Relaxed structures: Zn4SSe2Te

In Zn4SSe2Te, every Zn atom was replaced by Mg, Cd or Hg. Each began in the structure of Zn4SSe2Te, and the atoms and the lattice relaxed within its symmetry.

Zn4SSe2Te (Cm), relaxed in BLYP (VASP):
{"group": "Cm", "cell": {"a": 13.8, "b": 4.172, "c": 7.217, "beta": 100.14}, "sites": [["S", "2a", 0.3114, 0, 0.436], ["Se", "2a", 0.0592, 0, 0.6794], ["Se", "2a", 0.0658, 0.5, 0.198], ["Te", "2a", 0.3135, 0.5, 0.9379], ["Zn", "2a", 0.0114, 0, 0.0042], ["Zn", "2a", 0.2463, 0, 0.7238], ["Zn", "2a", 0.2516, 0.5, 0.2716], ["Zn", "2a", 0.4908, 0, 0.4992]]}

Zn4SSe2Te (Cm), relaxed in LDA (SIESTA):
{"group": "Cm", "cell": {"a": 13.25, "b": 4.006, "c": 6.934, "beta": 100.22}, "sites": [["S", "2a", 0.3109, 0, 0.4338], ["Se", "2a", 0.0586, 0, 0.6779], ["Se", "2a", 0.0658, 0.5, 0.2002], ["Te", "2a", 0.3141, 0.5, 0.9389], ["Zn", "2a", 0.014, 0, 0.0045], ["Zn", "2a", 0.2456, 0, 0.7204], ["Zn", "2a", 0.2522, 0.5, 0.2752], ["Zn", "2a", 0.4888, 0, 0.4992]]}

Mg4SSe2Te (Cm), relaxed in PBEsol (Quantum ESPRESSO):
{"group": "Cm", "cell": {"a": 14.013, "b": 4.24, "c": 7.327, "beta": 100.43}, "sites": [["Mg", "2a", 0.0151, 0, 0.005], ["Mg", "2a", 0.2438, 0, 0.7202], ["Mg", "2a", 0.2522, 0.5, 0.2768], ["Mg", "2a", 0.4898, 0, 0.497], ["S", "2a", 0.311, 0, 0.4343], ["Se", "2a", 0.0574, 0, 0.6766], ["Se", "2a", 0.0662, 0.5, 0.1999], ["Te", "2a", 0.3144, 0.5, 0.9401]]}

Mg4SSe2Te (Cm), relaxed in BLYP (VASP):
{"group": "Cm", "cell": {"a": 14.3, "b": 4.32, "c": 7.485, "beta": 100.22}, "sites": [["Mg", "2a", 0.0136, 0, 0.0046], ["Mg", "2a", 0.2444, 0, 0.7211], ["Mg", "2a", 0.2522, 0.5, 0.2758], ["Mg", "2a", 0.4904, 0, 0.4972], ["S", "2a", 0.3113, 0, 0.4357], ["Se", "2a", 0.0579, 0, 0.6775], ["Se", "2a", 0.0664, 0.5, 0.1988], ["Te", "2a", 0.3138, 0.5, 0.9394]]}

Mg4SSe2Te (Cm), relaxed in LDA (SIESTA):
{"group": "Cm", "cell": {"a": 13.979, "b": 4.233, "c": 7.296, "beta": 100.48}, "sites": [["Mg", "2a", 0.0102, 0.5, 0.5026], ["Mg", "2a", 0.248, 0, 0.7236], ["Mg", "2a", 0.2557, 0.5, 0.2789], ["Mg", "2a", 0.4851, 0.5, 0.9953], ["S", "2a", 0.1891, 0.5, 0.5661], ["Se", "2a", 0.434, 0, 0.8001], ["Se", "2a", 0.4424, 0.5, 0.3237], ["Te", "2a", 0.1856, 0, 0.0598]]}

Cd4SSe2Te (Cm), relaxed in r2SCAN (VASP):
{"group": "Cm", "cell": {"a": 14.482, "b": 4.375, "c": 7.557, "beta": 100.27}, "sites": [["Cd", "2a", 0.0093, 0.5, 0.5019], ["Cd", "2a", 0.248, 0, 0.7286], ["Cd", "2a", 0.2548, 0.5, 0.2743], ["Cd", "2a", 0.4876, 0.5, 0.9959], ["S", "2a", 0.1889, 0.5, 0.5653], ["Se", "2a", 0.4342, 0, 0.8018], ["Se", "2a", 0.4414, 0.5, 0.3216], ["Te", "2a", 0.1857, 0, 0.0607]]}

Cd4SSe2Te (Cm), relaxed in PBEsol (Quantum ESPRESSO):
{"group": "Cm", "cell": {"a": 14.362, "b": 4.337, "c": 7.499, "beta": 100.22}, "sites": [["Cd", "2a", 0.0094, 0.5, 0.5017], ["Cd", "2a", 0.2482, 0, 0.7281], ["Cd", "2a", 0.2548, 0.5, 0.2748], ["Cd", "2a", 0.4874, 0.5, 0.996], ["S", "2a", 0.1889, 0.5, 0.5655], ["Se", "2a", 0.4344, 0, 0.8017], ["Se", "2a", 0.4413, 0.5, 0.3216], ["Te", "2a", 0.1856, 0, 0.0604]]}

Cd4SSe2Te (Cm), relaxed in BLYP (VASP):
{"group": "Cm", "cell": {"a": 14.916, "b": 4.505, "c": 7.797, "beta": 100.14}, "sites": [["Cd", "2a", 0.011, 0, 0.0036], ["Cd", "2a", 0.246, 0, 0.7266], ["Cd", "2a", 0.2518, 0.5, 0.2705], ["Cd", "2a", 0.4914, 0, 0.4984], ["S", "2a", 0.3114, 0, 0.4355], ["Se", "2a", 0.059, 0, 0.6792], ["Se", "2a", 0.0657, 0.5, 0.1972], ["Te", "2a", 0.3138, 0.5, 0.939]]}

Cd4SSe2Te (Cm), relaxed in LDA (SIESTA):
{"group": "Cm", "cell": {"a": 14.217, "b": 4.292, "c": 7.423, "beta": 100.24}, "sites": [["Cd", "2a", 0.01, 0.5, 0.5015], ["Cd", "2a", 0.2481, 0, 0.7277], ["Cd", "2a", 0.2542, 0.5, 0.2752], ["Cd", "2a", 0.4874, 0.5, 0.9963], ["S", "2a", 0.1892, 0.5, 0.5662], ["Se", "2a", 0.4346, 0, 0.8011], ["Se", "2a", 0.441, 0.5, 0.322], ["Te", "2a", 0.1855, 0, 0.0601]]}

Hg4SSe2Te (Cm), relaxed in r2SCAN (VASP):
{"group": "Cm", "cell": {"a": 14.614, "b": 4.408, "c": 7.605, "beta": 100.28}, "sites": [["Hg", "2a", 0.0115, 0.5, 0.4996], ["Hg", "2a", 0.2481, 0, 0.7348], ["Hg", "2a", 0.2543, 0.5, 0.2721], ["Hg", "2a", 0.4868, 0.5, 0.9949], ["S", "2a", 0.1899, 0.5, 0.5658], ["Se", "2a", 0.4343, 0, 0.7998], ["Se", "2a", 0.4407, 0.5, 0.3208], ["Te", "2a", 0.1845, 0, 0.0621]]}

Hg4SSe2Te (Cm), relaxed in PBEsol (Quantum ESPRESSO):
{"group": "Cm", "cell": {"a": 14.483, "b": 4.366, "c": 7.548, "beta": 100.21}, "sites": [["Hg", "2a", 0.0109, 0.5, 0.5002], ["Hg", "2a", 0.2482, 0, 0.7323], ["Hg", "2a", 0.2546, 0.5, 0.2739], ["Hg", "2a", 0.487, 0.5, 0.9952], ["S", "2a", 0.1895, 0.5, 0.5658], ["Se", "2a", 0.4343, 0, 0.8003], ["Se", "2a", 0.4408, 0.5, 0.3207], ["Te", "2a", 0.1848, 0, 0.0615]]}

Hg4SSe2Te (Cm), relaxed in BLYP (VASP):
{"group": "Cm", "cell": {"a": 15.162, "b": 4.578, "c": 7.916, "beta": 100.14}, "sites": [["Hg", "2a", 0.0094, 0.5, 0.4998], ["Hg", "2a", 0.2485, 0, 0.7344], ["Hg", "2a", 0.2534, 0.5, 0.2719], ["Hg", "2a", 0.4892, 0.5, 0.9958], ["S", "2a", 0.1889, 0.5, 0.5645], ["Se", "2a", 0.4345, 0, 0.802], ["Se", "2a", 0.4403, 0.5, 0.3197], ["Te", "2a", 0.1857, 0, 0.0619]]}

Hg4SSe2Te (Cm), relaxed in LDA (SIESTA):
{"group": "Cm", "cell": {"a": 14.374, "b": 4.337, "c": 7.473, "beta": 100.5}, "sites": [["Hg", "2a", 0.0122, 0.5, 0.4996], ["Hg", "2a", 0.2478, 0, 0.7315], ["Hg", "2a", 0.2538, 0.5, 0.2751], ["Hg", "2a", 0.4863, 0.5, 0.9949], ["S", "2a", 0.1902, 0.5, 0.5678], ["Se", "2a", 0.4345, 0, 0.7984], ["Se", "2a", 0.4406, 0.5, 0.3213], ["Te", "2a", 0.1845, 0, 0.0614]]}
